Relaxed structures: SrPtAl2

Films of SrPtAl2 were cut with (10-10) or (11-20) faces. Each has the bulk's composition, and bare surfaces. Indices refer to the conventional cell of the ordered crystal (R-3m). The in-plane lattice was held at the bulk's, and all atoms relaxed.

SrPtAl2 (R-3m), relaxed in r2SCAN:
{"group": "R-3m", "cell": {"a": 4.324, "c": 17.067}, "sites": [["Al", "6c", 0, 0, 0.196], ["Pt", "3b", 0, 0, 0.5], ["Sr", "3a", 0, 0, 0]]}

SrPtAl2 (R-3m), relaxed in PBEsol:
{"group": "R-3m", "cell": {"a": 4.307, "c": 16.776}, "sites": [["Al", "6c", 0, 0, 0.1979], ["Pt", "3b", 0, 0, 0.5], ["Sr", "3a", 0, 0, 0]]}

The (10-10) surface of SrPtAl2 (R-3m), 9.9 Å film, relaxed in r2SCAN:
32
Lattice="4.324 0 0 0 17.0682 0 0 0 21.705" pbc="T T F"
Sr 0 12.011 6.42
Al 2.162 2.733 6.669
Pt 2.162 14.405 6.706
Sr 2.162 6.019 6.768
Al 0 8.541 7.52
Al 0 14.841 7.733
Pt 0 3.123 7.841
Al 2.162 10.338 8.266
Al 2.162 13.278 8.872
Sr 2.162 17.06 8.866
Al 2.162 3.419 9.153
Pt 2.162 8.051 9.171
Sr 0 5.75 10.141
Al 0 9.095 10.084
Pt 0 14.111 10.12
Al 0 2.389 10.328
Al 2.162 14.679 11.377
Pt 2.162 2.957 11.585
Al 2.162 7.973 11.621
Sr 2.162 11.318 11.564
Pt 0 9.017 12.534
Al 0 13.65 12.552
Sr 0 0.008 12.839
Al 0 3.79 12.833
Al 0 6.73 13.439
Pt 2.162 13.945 13.864
Al 2.162 2.228 13.972
Al 2.162 8.527 14.185
Sr 0 11.049 14.937
Pt 0 2.663 14.999
Al 0 14.336 15.036
Sr 2.162 5.057 15.285

The (10-10) surface of SrPtAl2 (R-3m), 9.9 Å film, relaxed in PBEsol:
32
Lattice="4.3073 0 0 0 16.7755 0 0 0 21.705" pbc="T T F"
Sr 0 11.714 6.521
Al 2.154 2.548 6.64
Sr 2.154 5.785 6.74
Pt 2.154 14.054 6.734
Al 0 8.211 7.61
Al 0 14.565 7.717
Pt 0 2.991 7.814
Al 2.154 10.225 8.487
Sr 2.154 16.699 8.904
Al 2.154 13.063 8.963
Al 2.154 3.314 9.121
Pt 2.154 7.858 9.125
Sr 0 5.623 10.048
Al 0 9.027 10.115
Pt 0 14.012 10.155
Al 0 2.267 10.286
Al 2.154 14.509 11.419
Pt 2.154 2.763 11.55
Al 2.154 7.749 11.59
Sr 2.154 11.152 11.657
Pt 0 8.917 12.58
Al 0 13.462 12.584
Al 0 3.712 12.742
Sr 0 0.076 12.801
Al 0 6.551 13.218
Pt 2.154 13.785 13.891
Al 2.154 2.211 13.987
Al 2.154 8.564 14.095
Pt 0 2.721 14.971
Sr 0 10.99 14.965
Al 0 14.228 15.065
Sr 2.154 5.061 15.184

The (11-20) surface of SrPtAl2 (R-3m), 10.8 Å film, relaxed in r2SCAN:
20
Lattice="6.2129 0.0317 0 -3.0442 6.8428 0 0 0 21.6157" pbc="T T F"
Sr -1.522 3.421 6.143
Al 1.763 2.111 6.405
Al 1.406 4.763 6.405
Pt 3.106 0.016 6.668
Sr 0 0 8.372
Al 3.048 1.388 8.659
Pt 1.584 3.437 8.681
Al 0.121 5.486 8.659
Pt 3.106 0.016 10.808
Al 1.626 2.092 10.808
Sr -1.522 3.421 10.808
Al 1.543 4.783 10.808
Pt 1.584 3.437 12.935
Al 3.048 1.388 12.957
Al 0.121 5.486 12.957
Sr 0 0 13.244
Pt 3.106 0.016 14.948
Al 1.763 2.111 15.211
Al 1.406 4.763 15.211
Sr -1.522 3.421 15.473

The (11-20) surface of SrPtAl2 (R-3m), 10.8 Å film, relaxed in PBEsol:
20
Lattice="6.1199 0.0008 0 -3.0325 6.8164 0 0 0 21.6157" pbc="T T F"
Sr -1.516 3.408 6.242
Al 1.689 2.075 6.419
Al 1.398 4.742 6.419
Pt 3.06 0 6.686
Sr 0 0 8.417
Al 3.044 1.388 8.674
Pt 1.544 3.409 8.689
Al 0.044 5.429 8.674
Pt 3.06 0 10.808
Al 1.546 2.047 10.808
Sr -1.516 3.408 10.808
Al 1.542 4.77 10.808
Al 3.044 1.388 12.942
Pt 1.544 3.409 12.926
Al 0.044 5.429 12.942
Sr 0 0 13.198
Pt 3.06 0 14.93
Al 1.689 2.075 15.197
Al 1.398 4.742 15.197
Sr -1.516 3.408 15.373
